Relaxed structures: PuNi5

Biaxial strain was applied to PuNi5 in the (0001) plane. Positive strain is tensile. The atoms and the rest of the lattice relaxed, so that the only stress is the imposed one.

PuNi5 (P6/mmm), +0.5% biaxial strain in the (0001) plane, spin-polarized, relaxed in PBEsol (our DFT code):
{"group": "P6/mmm", "cell": {"a": 4.828, "c": 3.884}, "sites": [["Ni", "2c", "1/3", "2/3", 0], ["Ni", "3g", 0, 0.5, 0.5], ["Pu", "1a", 0, 0, 0]]}

PuNi5 (P6/mmm), +0.5% biaxial strain in the (0001) plane, spin-polarized, relaxed in LDA (our DFT code):
{"group": "P6/mmm", "cell": {"a": 4.766, "c": 3.843}, "sites": [["Ni", "2c", "1/3", "2/3", 0], ["Ni", "3g", 0, 0.5, 0.5], ["Pu", "1a", 0, 0, 0]]}

PuNi5 (P6/mmm), +0.5% biaxial strain in the (0001) plane, spin-polarized, relaxed in r2SCAN (VASP) (doubtful):
{"group": "P6/mmm", "cell": {"a": 4.869, "c": 3.926}, "sites": [["Ni", "2c", "1/3", "2/3", 0], ["Ni", "3g", 0, 0.5, 0.5], ["Pu", "1a", 0, 0, 0]]}

PuNi5 (P6/mmm), +1% biaxial strain in the (0001) plane, spin-polarized, relaxed in PBEsol (our DFT code):
{"group": "P6/mmm", "cell": {"a": 4.852, "c": 3.871}, "sites": [["Ni", "2c", "1/3", "2/3", 0], ["Ni", "3g", 0, 0.5, 0.5], ["Pu", "1a", 0, 0, 0]]}

PuNi5 (P6/mmm), +1% biaxial strain in the (0001) plane, spin-polarized, relaxed in LDA (our DFT code):
{"group": "P6/mmm", "cell": {"a": 4.79, "c": 3.83}, "sites": [["Ni", "2c", "1/3", "2/3", 0], ["Ni", "3g", 0, 0.5, 0.5], ["Pu", "1a", 0, 0, 0]]}

PuNi5 (P6/mmm), +1% biaxial strain in the (0001) plane, spin-polarized, relaxed in r2SCAN (VASP) (doubtful):
{"group": "P6/mmm", "cell": {"a": 4.893, "c": 3.913}, "sites": [["Ni", "2c", "1/3", "2/3", 0], ["Ni", "3g", 0, 0.5, 0.5], ["Pu", "1a", 0, 0, 0]]}
